Computed properties of CuAuO2 (P63/mmc)

The starting structure is a calculated one from the Alexandria database (agm002169479).

How was it computed?
We optimised the atoms and lattice with plane-wave r2SCAN in our DFT code, keeping the symmetry. We then ran the hybrid HSE06 (our DFT code) on the result. For comparison we relaxed it with PBEsol (our DFT code).

Computing times, on virtual CPUs of a shared AMD EPYC server
Method | k-points | One run
r2SCAN (our DFT code) | 14×14×3 | 54 s on 1 CPU
r2SCAN (VASP) | 14×14×3 | not given
PBEsol (our DFT code) | 14×14×3 | 40 s on 1 CPU
r2SCAN+D4 (our DFT code) | 14×14×3 | 39 s on 1 CPU
HSE06 (our DFT code) | 13×13×3 | 40 s on 12 CPUs
HISS (our DFT code) | 8×8×2 | 35 s on 4 CPUs
PBEsol+DMFT (w2dynamics) | 14×14×4 | not given
One run is the wall time to compute the 8-atom cell from scratch, at fixed geometry with those k-points, plus any analysis of its bands, orbitals and charges, which differs between methods. DMFT's k-points and times are for primitive cells, which can have fewer atoms, and one run covers its bands and all the iterations of its loop.

r2SCAN tends to overstate a metal's moments. HSE06 tends to make a metal's bands too wide and its moments too large, so a GGA is often nearer to measurement. The density of states is a broadened average over interpolated bands, and can be 20% or more from the value at the Fermi level itself. Bulk CuAuO2 was computed with parallel spins. At its relaxed geometry under PBEsol, the lower of two antiparallel starts ends within 15 meV per magnetic atom, so the true order is left open. That test may not hold for r2SCAN, which finds much larger moments.

Where are the atoms?
data_CuAuO2
_symmetry_space_group_name_H-M 'P63/mmc'
_symmetry_Int_Tables_number 194
_cell_length_a 2.985
_cell_length_b 2.985
_cell_length_c 12.142
_cell_angle_alpha 90
_cell_angle_beta 90
_cell_angle_gamma 120
loop_
_atom_site_label
_atom_site_fract_x
_atom_site_fract_y
_atom_site_fract_z
O1 0.3333 0.6667 0.0836
Cu1 0 0 0
Au1 0.3333 0.6667 0.25

What does the calculation predict?
Property | r2SCAN | HSE06 | PBEsol
Formation energy (eV/atom) | −0.489 | n/a | n/a
Spin moment per atom (μB) | 0.42 | 0.47 | 0.22
Volume per atom (Å³) | 11.71 | n/a | n/a
Density of states at E_F (states/eV per atom) | 0.29 | 0.20 | 0.81

It has no band gap in r2SCAN, and the states at the Fermi level are mainly O p, Cu d and Au d. It has none in HSE06 either. Local-orbital PBEsol in the program SIESTA disagrees on the spin moment per atom, giving 0.00 μB. Dynamical mean-field theory (PBEsol+DMFT in w2dynamics; U = 9.4 eV and J = 0.98 eV on Cu d; a static U of 8 eV on O p) describes the paramagnet at 600 K. Such results depend on U and J, and some true Mott insulators stay metals. The paramagnet is a metal whose quasiparticles are damped, so its mass enhancement is rough. It has a mass enhancement of 2.5 and no large unscreened d moment.

What is known of its stability?
At 0 K, PBEsol finds no imaginary vibration at the zone centre.